Pd3Al (I4/mcm)

The starting structure is a calculated one from the Alexandria database (agm005542643).

Our DFT code relaxed the cell in r2SCAN, with our DFT code's soft PAW datasets, plane waves to 500 eV, Gaussian smearing of 0.1 eV. A copy was also relaxed with the hybrid HSE06 (our DFT code), PBEsol (VASP) and the hybrid HSEsol+SOC (our DFT code).

Computing times, on virtual CPUs of a shared AMD EPYC server
Method | k-points | One run
r2SCAN (our DFT code) | 10×10×10 | 71 s on 1 CPU
r2SCAN (VASP) | 10×10×10 | not given
PBEsol (VASP) | 10×10×10 | not given
r2SCAN+SOC (our DFT code) | 10×10×10 | 88 s on 2 CPUs
HSE06 (our DFT code) | 8×8×8 | 41 s on 8 CPUs
HSEsol+SOC (our DFT code) | 8×8×8 | 3 min on 16 CPUs
One run is the wall time to compute the 8-atom cell from scratch, at fixed geometry with those k-points, plus any analysis of its bands, orbitals and charges, which differs between methods.

HSE06 tends to make a metal's bands too wide and its moments too large, so a GGA is often nearer to measurement. HSEsol+SOC tends to make a metal's bands too wide and its moments too large, so a GGA is often nearer to measurement. HSEsol is HSE06's screened hybrid on PBEsol in place of PBE. The density of states is a broadened average over interpolated bands, and can be 20% or more from the value at the Fermi level itself.

data_Pd3Al
_symmetry_space_group_name_H-M 'I4/mcm'
_symmetry_Int_Tables_number 140
_cell_length_a 5.37
_cell_length_b 5.37
_cell_length_c 8.077
_cell_angle_alpha 90
_cell_angle_beta 90
_cell_angle_gamma 90
loop_
_atom_site_label
_atom_site_fract_x
_atom_site_fract_y
_atom_site_fract_z
Al1 0 0.5 0.25
Pd1 0 0 0.25
Pd2 0.3027 0.1973 0

Formation energy (eV/atom): r2SCAN gives −0.647, HSE06 gives −0.803, PBEsol gives −0.653
Volume per atom (Å³): r2SCAN gives 14.56, HSE06 gives 14.57, PBEsol gives 14.29, HSEsol+SOC gives 14.16
Bulk modulus (GPa): HSE06 gives 167
Density of states within 0.4 eV of E_F (states/eV per atom): r2SCAN gives 0.51, HSE06 gives 0.34, PBEsol gives 0.58, HSEsol+SOC gives 0.34
Shear modulus (GPa): HSE06 gives 55
Debye temperature from elasticity (K): HSE06 gives 324

It has no band gap in r2SCAN, and the states at the Fermi level are mainly Pd d. It has none in HSE06 or HSEsol+SOC either.

At 0 K, PBEsol finds no imaginary vibration at the zone centre.